Relaxed structures: AuCuO

Hydrostatic pressure was applied to AuCuO. The atoms and the lattice relaxed at each pressure.

AuCuO (Cmme), at 1.5 GPa, relaxed in LDA (VASP) (doubtful):
{"group": "Cmme", "cell": {"a": 6.004, "b": 6.882, "c": 4.112}, "sites": [["Au", "4c", 0, 0, 0], ["Cu", "4f", 0.25, 0.25, 0.5], ["O", "4g", 0, 0.25, 0.2559]]}

AuCuO (Cmme), at 3 GPa, relaxed in LDA (VASP) (doubtful):
{"group": "Cmme", "cell": {"a": 5.981, "b": 6.937, "c": 4.045}, "sites": [["Au", "4c", 0, 0, 0], ["Cu", "4f", 0.25, 0.25, 0.5], ["O", "4g", 0, 0.25, 0.252]]}

AuCuO (Cmme), at 6 GPa, relaxed in LDA (VASP):
{"group": "Cmme", "cell": {"a": 5.914, "b": 7.169, "c": 3.838}, "sites": [["Au", "4c", 0, 0, 0], ["Cu", "4f", 0.25, 0.25, 0.5], ["O", "4g", 0, 0.25, 0.2362]]}
